Relaxed structures: Mg2GaAl3O8

One point defect at a time was put into Mg2GaAl3O8: Al-on-Mg antisite (6-fold site); Mg-on-Al antisite. The perfect cell has 56 atoms. Its lattice was held, and the atoms relaxed.

Mg2GaAl3O8 (R3m), relaxed in r2SCAN:
{"group": "R3m", "cell": {"a": 5.723, "c": 14.156}, "sites": [["Al", "9b", 0.1714, 0.3427, 0.8321], ["Ga", "3a", 0, 0, 0.62], ["Mg", "3a", 0, 0, 0.0019], ["Mg", "3a", 0, 0, 0.3783], ["O", "3a", 0, 0, 0.2397], ["O", "3a", 0, 0, 0.7572], ["O", "9b", 0.0272, 0.5136, 0.761], ["O", "9b", 0.1776, 0.3551, 0.5745]]}

Mg2GaAl3O8 (R3m), relaxed in r2SCAN+D3(BJ)-ATM:
{"group": "R3m", "cell": {"a": 5.711, "c": 14.124}, "sites": [["Al", "9b", 0.0092, 0.5046, 0.5012], ["Ga", "3a", 0, 0, 0.3799], ["Mg", "3a", 0, 0, 0.6218], ["Mg", "3a", 0, 0, 0.9981], ["O", "3a", 0, 0, 0.2428], ["O", "3a", 0, 0, 0.7602], ["O", "9b", 0.0218, 0.5109, 0.7588], ["O", "9b", 0.1802, 0.3604, 0.5724]]}

A neutral Al-on-Mg antisite (6-fold site) in Mg2GaAl3O8 (R3m), 56-atom cell, relaxed in r2SCAN:
{"group": "R3m", "cell": {"a": 11.446, "c": 14.156}, "sites": [["Al", "3a", 0, 0, 0.0024], ["Al", "9b", 0.082, 0.1641, 0.165], ["Al", "9b", 0.1711, 0.0855, 0.8325], ["Al", "18c", 0.0043, 0.2517, 0.499], ["Ga", "3a", 0, 0, 0.6211], ["Ga", "9b", 0.1668, 0.3337, 0.9553], ["Mg", "3a", 0, 0, 0.3767], ["Mg", "9b", 0.0005, 0.5002, 0.3773], ["Mg", "9b", 0.1668, 0.3337, 0.335], ["O", "3a", 0, 0, 0.2359], ["O", "3a", 0, 0, 0.7617], ["O", "9b", 0.0005, 0.5003, 0.7595], ["O", "9b", 0.0744, 0.1488, 0.9144], ["O", "9b", 0.0903, 0.1807, 0.427], ["O", "9b", 0.147, 0.0735, 0.0865], ["O", "9b", 0.1667, 0.3335, 0.5728], ["O", "9b", 0.1786, 0.0893, 0.5743], ["O", "18c", 0.0105, 0.2539, 0.2394], ["O", "18c", 0.0904, 0.4112, 0.4288]]}

A neutral Al-on-Mg antisite (6-fold site) in Mg2GaAl3O8 (R3m), 56-atom cell, relaxed in PBEsol:
{"group": "R3m", "cell": {"a": 11.475, "c": 14.191}, "sites": [["Al", "3a", 0, 0, 0.0025], ["Al", "9b", 0.082, 0.164, 0.1649], ["Al", "9b", 0.1711, 0.0856, 0.8325], ["Al", "18c", 0.0044, 0.2518, 0.499], ["Ga", "3a", 0, 0, 0.6209], ["Ga", "9b", 0.1668, 0.3337, 0.9552], ["Mg", "3a", 0, 0, 0.3767], ["Mg", "9b", 0.0005, 0.5003, 0.3774], ["Mg", "9b", 0.1668, 0.3337, 0.3351], ["O", "3a", 0, 0, 0.2361], ["O", "3a", 0, 0, 0.7615], ["O", "9b", 0.0005, 0.5003, 0.7594], ["O", "9b", 0.0744, 0.1488, 0.9145], ["O", "9b", 0.0903, 0.1806, 0.427], ["O", "9b", 0.1471, 0.0736, 0.0865], ["O", "9b", 0.1667, 0.3335, 0.5729], ["O", "9b", 0.1787, 0.0894, 0.5744], ["O", "18c", 0.0105, 0.254, 0.2394], ["O", "18c", 0.0904, 0.4112, 0.4288]]}

A neutral Al-on-Mg antisite (6-fold site) in Mg2GaAl3O8 (R3m), 56-atom cell, relaxed in r2SCAN+D3(BJ)-ATM:
{"group": "R3m", "cell": {"a": 11.422, "c": 14.124}, "sites": [["Al", "3a", 0, 0, 0.0024], ["Al", "9b", 0.0821, 0.1641, 0.165], ["Al", "9b", 0.171, 0.0855, 0.8325], ["Al", "18c", 0.0042, 0.2517, 0.499], ["Ga", "3a", 0, 0, 0.6213], ["Ga", "9b", 0.1668, 0.3337, 0.9554], ["Mg", "3a", 0, 0, 0.3766], ["Mg", "9b", 0.0005, 0.5002, 0.3773], ["Mg", "9b", 0.1668, 0.3337, 0.335], ["O", "3a", 0, 0, 0.236], ["O", "3a", 0, 0, 0.7617], ["O", "9b", 0.0005, 0.5003, 0.7595], ["O", "9b", 0.0744, 0.1489, 0.9144], ["O", "9b", 0.0903, 0.1806, 0.4269], ["O", "9b", 0.1471, 0.0736, 0.0865], ["O", "9b", 0.1667, 0.3335, 0.5729], ["O", "9b", 0.1786, 0.0893, 0.5744], ["O", "18c", 0.0105, 0.254, 0.2394], ["O", "18c", 0.0904, 0.4112, 0.4287]]}

A neutral Mg-on-Al antisite in Mg2GaAl3O8 (R3m), 56-atom cell, spin-polarized, relaxed in r2SCAN:
56
Lattice="0 -6.6084 -4.7186 -5.7231 3.3042 -4.7186 5.7231 3.3042 -4.7186" pbc="T T T"
O -1.263 -0.876 -12.876
O 0.127 1.531 -12.876
O 1.323 -0.764 -12.831
Al 0.01 -1.616 -11.784
Mg -1.418 0.818 -11.794
Al 1.405 0.799 -11.784
O 0.097 -0.056 -10.741
Ga -2.883 -1.659 -10.077
Ga 2.841 -1.64 -10.09
Ga -0.005 3.326 -10.077
Mg -0.001 -3.301 -9.414
Mg 5.716 -3.3 -9.428
Mg -2.86 1.651 -9.417
Mg 2.859 1.651 -9.414
Mg 0.011 -0.006 -8.801
O 2.772 -1.6 -8.191
O -1.315 -4.067 -8.109
O 1.31 -4.069 -8.11
O -0.012 -1.792 -8.102
O -2.839 -1.653 -8.139
O -4.174 0.9 -8.092
O -1.545 0.892 -8.105
O 1.546 0.906 -8.102
O 4.179 0.9 -8.11
O -2.866 3.165 -8.092
O 2.865 3.173 -8.109
O 0.012 3.285 -8.139
Al -0.005 -4.912 -7.094
Al -1.393 -2.5 -7.098
Al 1.388 -2.501 -7.095
Al -2.86 0.044 -7.094
Al 2.86 0.048 -7.095
Al -4.253 2.455 -7.091
Al -1.468 2.455 -7.094
Al 1.468 2.456 -7.098
Al 4.251 2.46 -7.094
O -0.022 -3.308 -6.056
O 2.854 1.673 -6.056
O -2.842 -3.192 -6.032
O 2.759 -3.228 -5.97
O -4.201 -0.868 -6.013
O -1.526 -0.875 -6.017
O 1.514 -0.874 -6.017
O 4.175 -0.775 -5.97
O -2.858 1.65 -6.046
O -0.005 1.76 -6.017
O -1.349 4.073 -6.013
O 1.343 4.057 -6.032
Ga -0.006 0.004 -5.377
Mg 0.014 -3.284 -4.104
Mg -2.844 1.642 -4.105
Mg 2.851 1.63 -4.104
O 0 0 -3.437
O 0.004 -1.533 -1.314
O -1.349 0.779 -1.299
O 1.33 0.763 -1.314

A neutral Mg-on-Al antisite in Mg2GaAl3O8 (R3m), 56-atom cell, spin-polarized, relaxed in PBEsol:
56
Lattice="0 -6.625 -4.7303 -5.7375 3.3125 -4.7303 5.7375 3.3125 -4.7303" pbc="T T T"
Mg 0 0 -14.173
O -1.268 -0.874 -12.909
O 1.335 -0.77 -12.864
O 0.123 1.535 -12.909
Al 0.013 -1.615 -11.823
Mg -1.419 0.819 -11.824
Al 1.405 0.796 -11.823
O 0.103 -0.059 -10.765
Ga -2.89 -1.661 -10.105
Ga 2.849 -1.645 -10.118
Ga -0.006 3.333 -10.105
Mg 0 -3.307 -9.437
Mg -2.865 1.654 -9.443
Mg 2.864 1.653 -9.437
Mg 0.011 -0.007 -8.824
O -2.845 -1.66 -8.161
O 2.778 -1.604 -8.212
O 0.015 3.293 -8.161
O -1.317 -4.078 -8.13
O 1.315 -4.077 -8.128
O -0.013 -1.796 -8.119
O -4.184 0.904 -8.112
O -1.55 0.895 -8.124
O 1.549 0.91 -8.119
O 4.188 0.9 -8.128
O -2.874 3.171 -8.112
O 2.873 3.179 -8.13
Al -0.004 -4.922 -7.11
Al -1.397 -2.508 -7.114
Al 1.393 -2.505 -7.112
Al -2.867 0.041 -7.111
Al 2.866 0.046 -7.112
Al -4.267 2.463 -7.105
Al -1.469 2.462 -7.111
Al 1.473 2.464 -7.114
Al 4.26 2.465 -7.11
O -0.021 -3.313 -6.07
O -2.865 1.654 -6.064
O 2.859 1.674 -6.07
O -2.849 -3.198 -6.047
O 2.763 -3.232 -5.983
O -4.212 -0.87 -6.028
O -1.531 -0.878 -6.031
O 1.515 -0.875 -6.03
O 4.181 -0.777 -5.983
O -0.006 1.765 -6.031
O -1.352 4.082 -6.028
O 1.345 4.066 -6.047
Ga -0.007 0.004 -5.388
Mg 0.011 -3.297 -4.115
Mg -2.853 1.647 -4.114
Mg 2.861 1.639 -4.115
O -0.005 0.003 -3.442
O 0.005 -1.536 -1.319
O -1.349 0.779 -1.305
O 1.333 0.764 -1.319
